Os4Ga (I4/m)

This crystal was modelled from Fe4Al (I4/m) by replacing Fe by Os, then replacing Al by Ga.

r2SCAN: meta-GGA DFT (VASP), gave the structure
PET-MAD-S 1.6: machine-learned potential, relaxed for itself
optPBE-vdW: plane-wave DFT (VASP), relaxed for itself

Computing times, on virtual CPUs of a shared Intel Xeon server
Method | k-points | One run
r2SCAN (VASP) | 10×10×10 | not given
r2SCAN (GPAW) | 10×10×10 | 4.2 min on 4 CPUs
optPBE-vdW (VASP) | 10×10×10 | not given
PET-MAD-S 1.6 | n/a | under 1 s on 1 CPU
One run is the wall time to compute the 5-atom cell from scratch, at fixed geometry with those k-points, plus any analysis of its bands, orbitals and charges, which differs between methods.

optPBE-vdW is a nonlocal van der Waals functional whose exchange was fitted to molecular dimers. The density of states is a broadened average over interpolated bands, and can be 20% or more from the value at the Fermi level itself. The k-mesh alone can make changes of about 3% in the density of states, so its trend here is hardly resolved.

Property | Method and value
Formation energy (eV/atom) | r2SCAN gives 0.232, PET-MAD-S 1.6 gives 0.211, optPBE-vdW gives 0.238
Volume per atom (Å³) | r2SCAN gives 14.14, PET-MAD-S 1.6 gives 14.03, optPBE-vdW gives 14.59
Bulk modulus (GPa) | PET-MAD-S 1.6 gives 322
Density of states within 0.4 eV of E_F (states/eV per atom) | r2SCAN gives 0.93, optPBE-vdW gives 1.02

It has no band gap in r2SCAN, and the states at the Fermi level are mainly Os d.

At 0 K, PET-MAD-S 1.6 finds no imaginary vibration in a supercell of 40 atoms. In r2SCAN it is unstable against its elements.

The crystal is tetragonal (I4/m). Its primitive cell in extended XYZ format, in Å:
5
Lattice="-3.0366 3.0366 1.9171 3.0366 -3.0366 1.9171 3.0366 3.0366 -1.9171" pbc="T T T"
Ga 0 0 0
Os 2.426 1.186 0
Os 0.611 1.851 1.917
Os 1.186 3.647 0
Os 1.851 -0.611 1.917